Computed properties of IrCu2Al (P4/mmm)

This crystal was modelled from RuCu2Al (P4/mmm; itself made from AlCu by substitution) by replacing Ru by Ir.

Structure relaxed by PBE in the program VASP. Relaxed separately: the machine-learned potential MACE-MPA-0.

Computing times, on virtual CPUs of a shared server
Method | k-points | One run
PBE (VASP) | 13×13×7 | 2.1 min on 1 CPU
SCAN (VASP) | 13×13×7 | 16 min on 1 CPU
MACE-MPA-0 | n/a | under 1 s on 1 CPU
One run is the wall time to compute the 4-atom cell from scratch, at fixed geometry with those k-points, plus any analysis of its bands, orbitals and charges, which differs between methods.

A machine-learned potential finds that this structure, once disturbed, distorts and gains at least 31 meV per atom. The density of states is a broadened average over interpolated bands, and can be 20% or more from the value at the Fermi level itself. The Fermi velocity is from interpolated bands, which at times puts it 10 to 20% too low.

The crystal is tetragonal (P4/mmm). Its primitive cell in extended XYZ format, in Å:
4
Lattice="3.0889 0 0 0 3.0889 0 0 0 5.5055" pbc="T T T"
Al 0 0 0
Cu 1.544 1.544 1.306
Cu 1.544 1.544 4.199
Ir 0 0 2.753

Property | PBE | MACE-MPA-0
Formation energy (eV/atom) | −0.072 | −0.073
Volume per atom (Å³) | 13.13 | 13.00
Density of states at E_F (states/eV per atom) | 0.54 | n/a
Mean Fermi velocity (10⁵ m/s) | 4.3 | n/a

It has no band gap in PBE, and the states at the Fermi level are mainly Ir d and Cu d.

At 0 K, MACE-MPA-0 finds it unstable against strain.